Computed properties of HfZrN2 (Fdd2)

This crystal was modelled from HfZrN2 (P-6m2; itself made from HfN by substitution) by rearranging the Zr and Hf atoms into a pattern of space group Fdd2.

PBEsol: plane-wave DFT (Quantum ESPRESSO), gave the structure
MACE-MPA-0: machine-learned potential, relaxed for itself

Computing times, on virtual CPUs of a shared server
Method | k-points | One run
PBEsol (Quantum ESPRESSO) | 7×7×7 | 2.7 min on 16 CPUs
r2SCAN (VASP) | 7×7×7 | not given
MACE-MPA-0 | n/a | 1.2 s on 1 CPU
One run is the wall time to compute the 16-atom cell from scratch, at fixed geometry with those k-points, plus any analysis of its bands, orbitals and charges, which differs between methods.

The density of states is a broadened average over interpolated bands, and can be 20% or more from the value at the Fermi level itself. The k-mesh alone can make changes of about 3% in the density of states, so its trend here is hardly resolved.

data_HfZrN2
_symmetry_space_group_name_H-M 'Fdd2'
_symmetry_Int_Tables_number 43
_cell_length_a 10.824
_cell_length_b 10.89
_cell_length_c 6.289
_cell_angle_alpha 90
_cell_angle_beta 90
_cell_angle_gamma 90
loop_
_atom_site_label
_atom_site_fract_x
_atom_site_fract_y
_atom_site_fract_z
N1 0.251 0.0017 0.1271
N2 0 0 0.632
N3 0 0 0.1221
Zr1 0.1244 0.0835 0.3767
Hf1 0.1246 0.3333 0.1274

Formation energy (eV/atom): PBEsol gives −1.927, MACE-MPA-0 gives −1.741
Volume per atom (Å³): PBEsol gives 11.58, MACE-MPA-0 gives 11.94
Bulk modulus (GPa): MACE-MPA-0 gives 250
Density of states within 0.4 eV of E_F (states/eV per atom): PBEsol gives 0.25

It has no band gap in PBEsol, and the states at the Fermi level are mainly Zr d and Hf d.

At 0 K, MACE-MPA-0 finds no imaginary vibration at the zone centre.